Relaxed structures: InBNSb

A uniaxial stress strained InBNSb along [11-20]. Positive strain is tensile. Indices refer to the conventional cell of the ordered crystal (R3m). The atoms and the rest of the lattice relaxed, so that the only stress is the imposed one.

InBNSb (R3m), -1.5% uniaxial strain along [11-20], relaxed in PBEsol:
{"group": "Cm", "cell": {"a": 6.297, "b": 3.563, "c": 6.412, "beta": 109.52}, "sites": [["B", "2a", 0.4779, 0, 0.4308], ["In", "2a", 0.0182, 0, 0.0527], ["N", "2a", 0.3924, 0, 0.1802], ["Sb", "2a", 0.3615, 0.5, 0.5862]]}

InBNSb (R3m), -0.75% uniaxial strain along [11-20], relaxed in PBEsol:
{"group": "Cm", "cell": {"a": 6.281, "b": 3.59, "c": 6.398, "beta": 109.32}, "sites": [["B", "2a", 0.4775, 0, 0.4309], ["In", "2a", 0.0179, 0, 0.0531], ["N", "2a", 0.3928, 0, 0.18], ["Sb", "2a", 0.3618, 0.5, 0.5861]]}

InBNSb (R3m), +0.75% uniaxial strain along [11-20], relaxed in PBEsol:
{"group": "Cm", "cell": {"a": 6.248, "b": 3.644, "c": 6.369, "beta": 108.87}, "sites": [["B", "2a", 0.4765, 0, 0.4309], ["In", "2a", 0.0176, 0, 0.0536], ["N", "2a", 0.3937, 0, 0.1797], ["Sb", "2a", 0.3622, 0.5, 0.5858]]}

InBNSb (R3m), +1.5% uniaxial strain along [11-20], relaxed in PBEsol:
{"group": "Cm", "cell": {"a": 6.232, "b": 3.671, "c": 6.354, "beta": 108.64}, "sites": [["B", "2a", 0.476, 0, 0.431], ["In", "2a", 0.0174, 0, 0.0539], ["N", "2a", 0.3941, 0, 0.1795], ["Sb", "2a", 0.3624, 0.5, 0.5856]]}

InBNSb (R3m), +1.5% uniaxial strain along [11-20], other dimensions held, relaxed in PBEsol:
{"group": "Cm", "cell": {"a": 6.264, "b": 3.671, "c": 6.384, "beta": 109.09}, "sites": [["B", "2a", 0.4769, 0, 0.4307], ["In", "2a", 0.0166, 0, 0.0542], ["N", "2a", 0.3933, 0, 0.1797], ["Sb", "2a", 0.3633, 0.5, 0.5854]]}
